Computed properties of Sb2S2BrI (Pmn21)

The starting structure is that of SbSI (Pnma), with half of the I replaced by Br in one ordered arrangement.

Method
VASP relaxed the cell in PBE+D3(BJ), with PBE PAW potentials (S, Br, Sb, I), a 370 eV cutoff, Gaussian smearing of 0.02 eV. That geometry also served for the hybrid PBE0@PBE (GPAW). A copy was also relaxed with the machine-learned potential PET-OMat-S+D3(BJ).

Computing times, on virtual CPUs of a shared server
Method | k-points | One run
PBE+D3(BJ) (VASP) | 6×3×3 | not given
r2SCAN+rVV10 (VASP) | 6×3×3 | not given
PBE0@PBE (GPAW) | 4×2×2 | 3.5 min on 8 CPUs
PET-OMat-S+D3(BJ) | n/a | under 1 s on 1 CPU
One run is the wall time to compute the 12-atom cell from scratch, at fixed geometry with those k-points, plus any analysis of its bands, orbitals and charges, which differs between methods.

Spin-orbit coupling is left out of the properties listed below, though the crystal holds I. The formation energy's elemental references include the Br2 molecule, the I2 molecule and the S8 molecule.

Structure
data_Sb2S2BrI
_symmetry_space_group_name_H-M 'Pmn21'
_symmetry_Int_Tables_number 31
_cell_length_a 3.995
_cell_length_b 8.366
_cell_length_c 9.853
_cell_angle_alpha 90
_cell_angle_beta 90
_cell_angle_gamma 90
loop_
_atom_site_label
_atom_site_fract_x
_atom_site_fract_y
_atom_site_fract_z
S1 0 0.9137 0.9481
S2 0 0.4061 0.5462
Br1 0 0.2391 0.1777
Sb1 0 0.1208 0.6255
Sb2 0 0.6296 0.8671
I1 0 0.7373 0.3353

Properties
Property | PBE+D3(BJ) | PBE0@PBE | PET-OMat-S+D3(BJ)
Band gap (eV) | 1.70 | 3.04 | n/a
Formation energy (eV/atom) | −0.580 | n/a | −0.596
Volume per atom (Å³) | 27.44 | n/a | 27.50
Mean static permittivity | 53.2 | n/a | n/a

In PBE+D3(BJ) the gap is nearly direct; the valence edge is mainly I p and S p; the conduction edge is mainly Sb p.

Stability
At 0 K, PBE+D3(BJ) finds no imaginary vibration at the zone centre.